Relaxed structures: CdHg3Zn2S6

In CdHg3Zn2S6, every S atom was replaced by Se or Te. Each began in the structure of CdHg3Zn2S6, and the atoms and the lattice relaxed within its symmetry.

CdHg3Zn2S6 (P3m1), relaxed in r2SCAN:
{"group": "P3m1", "cell": {"a": 4.037, "c": 20.101}, "sites": [["Cd", "1b", "1/3", "2/3", 0.8299], ["Hg", "1a", 0, 0, 0.0066], ["Hg", "1a", 0, 0, 0.5077], ["Hg", "1c", "2/3", "1/3", 0.331], ["S", "1a", 0, 0, 0.1328], ["S", "1a", 0, 0, 0.6339], ["S", "1b", "1/3", "2/3", 0.281], ["S", "1b", "1/3", "2/3", 0.9553], ["S", "1c", "2/3", "1/3", 0.4565], ["S", "1c", "2/3", "1/3", 0.7826], ["Zn", "1b", "1/3", "2/3", 0.1656], ["Zn", "1c", "2/3", "1/3", 0.6671]]}

CdHg3Zn2S6 (P3m1), relaxed in PBEsol:
{"group": "P3m1", "cell": {"a": 4.01, "c": 19.897}, "sites": [["Cd", "1b", "1/3", "2/3", 0.83], ["Hg", "1a", 0, 0, 0.0063], ["Hg", "1a", 0, 0, 0.5073], ["Hg", "1c", "2/3", "1/3", 0.3308], ["S", "1a", 0, 0, 0.1328], ["S", "1a", 0, 0, 0.6339], ["S", "1b", "1/3", "2/3", 0.2814], ["S", "1b", "1/3", "2/3", 0.9556], ["S", "1c", "2/3", "1/3", 0.4567], ["S", "1c", "2/3", "1/3", 0.783], ["Zn", "1b", "1/3", "2/3", 0.1654], ["Zn", "1c", "2/3", "1/3", 0.6669]]}

CdHg3Zn2Se6 (P3m1), relaxed in r2SCAN:
{"group": "P3m1", "cell": {"a": 4.229, "c": 20.96}, "sites": [["Cd", "1b", "1/3", "2/3", 0.8301], ["Hg", "1a", 0, 0, 0.0058], ["Hg", "1a", 0, 0, 0.5067], ["Hg", "1c", "2/3", "1/3", 0.3309], ["Se", "1a", 0, 0, 0.1325], ["Se", "1a", 0, 0, 0.6335], ["Se", "1b", "1/3", "2/3", 0.2821], ["Se", "1b", "1/3", "2/3", 0.9559], ["Se", "1c", "2/3", "1/3", 0.4569], ["Se", "1c", "2/3", "1/3", 0.7835], ["Zn", "1b", "1/3", "2/3", 0.1655], ["Zn", "1c", "2/3", "1/3", 0.6668]]}

CdHg3Zn2Se6 (P3m1), relaxed in PBEsol:
{"group": "P3m1", "cell": {"a": 4.201, "c": 20.788}, "sites": [["Cd", "1b", "1/3", "2/3", 0.8302], ["Hg", "1a", 0, 0, 0.0055], ["Hg", "1a", 0, 0, 0.5066], ["Hg", "1c", "2/3", "1/3", 0.3308], ["Se", "1a", 0, 0, 0.1324], ["Se", "1a", 0, 0, 0.6334], ["Se", "1b", "1/3", "2/3", 0.2824], ["Se", "1b", "1/3", "2/3", 0.9561], ["Se", "1c", "2/3", "1/3", 0.4569], ["Se", "1c", "2/3", "1/3", 0.7839], ["Zn", "1b", "1/3", "2/3", 0.1651], ["Zn", "1c", "2/3", "1/3", 0.6667]]}

CdHg3Zn2Te6 (P3m1), relaxed in r2SCAN:
{"group": "P3m1", "cell": {"a": 4.53, "c": 22.334}, "sites": [["Cd", "1b", "1/3", "2/3", 0.8309], ["Hg", "1a", 0, 0, 0.0048], ["Hg", "1a", 0, 0, 0.5046], ["Hg", "1c", "2/3", "1/3", 0.3311], ["Te", "1a", 0, 0, 0.1316], ["Te", "1a", 0, 0, 0.6315], ["Te", "1b", "1/3", "2/3", 0.2843], ["Te", "1b", "1/3", "2/3", 0.9572], ["Te", "1c", "2/3", "1/3", 0.4572], ["Te", "1c", "2/3", "1/3", 0.7847], ["Zn", "1b", "1/3", "2/3", 0.1659], ["Zn", "1c", "2/3", "1/3", 0.6661]]}

CdHg3Zn2Te6 (P3m1), relaxed in PBEsol:
{"group": "P3m1", "cell": {"a": 4.491, "c": 22.131}, "sites": [["Cd", "1b", "1/3", "2/3", 0.831], ["Hg", "1a", 0, 0, 0.0046], ["Hg", "1a", 0, 0, 0.5047], ["Hg", "1c", "2/3", "1/3", 0.331], ["Te", "1a", 0, 0, 0.1315], ["Te", "1a", 0, 0, 0.6317], ["Te", "1b", "1/3", "2/3", 0.2844], ["Te", "1b", "1/3", "2/3", 0.9573], ["Te", "1c", "2/3", "1/3", 0.4572], ["Te", "1c", "2/3", "1/3", 0.785], ["Zn", "1b", "1/3", "2/3", 0.1655], ["Zn", "1c", "2/3", "1/3", 0.6662]]}

CdHg3Zn2Se6 (P3m1), held on the lattice of CdHg3Zn2S6, relaxed in r2SCAN:
{"group": "P3m1", "cell": {"a": 4.037, "c": 20.101}, "sites": [["Cd", "1b", "1/3", "2/3", 0.8303], ["Hg", "1a", 0, 0, 0.0077], ["Hg", "1a", 0, 0, 0.5089], ["Hg", "1c", "2/3", "1/3", 0.3314], ["Se", "1a", 0, 0, 0.1337], ["Se", "1a", 0, 0, 0.635], ["Se", "1b", "1/3", "2/3", 0.2803], ["Se", "1b", "1/3", "2/3", 0.9552], ["Se", "1c", "2/3", "1/3", 0.4566], ["Se", "1c", "2/3", "1/3", 0.7822], ["Zn", "1b", "1/3", "2/3", 0.1634], ["Zn", "1c", "2/3", "1/3", 0.6652]]}

CdHg3Zn2Se6 (P3m1), held on the lattice of CdHg3Zn2S6, relaxed in PBEsol:
{"group": "P3m1", "cell": {"a": 4.01, "c": 19.897}, "sites": [["Cd", "1b", "1/3", "2/3", 0.8303], ["Hg", "1a", 0, 0, 0.0075], ["Hg", "1a", 0, 0, 0.5089], ["Hg", "1c", "2/3", "1/3", 0.3312], ["Se", "1a", 0, 0, 0.1341], ["Se", "1a", 0, 0, 0.6354], ["Se", "1b", "1/3", "2/3", 0.2804], ["Se", "1b", "1/3", "2/3", 0.9555], ["Se", "1c", "2/3", "1/3", 0.4567], ["Se", "1c", "2/3", "1/3", 0.7825], ["Zn", "1b", "1/3", "2/3", 0.1627], ["Zn", "1c", "2/3", "1/3", 0.6649]]}
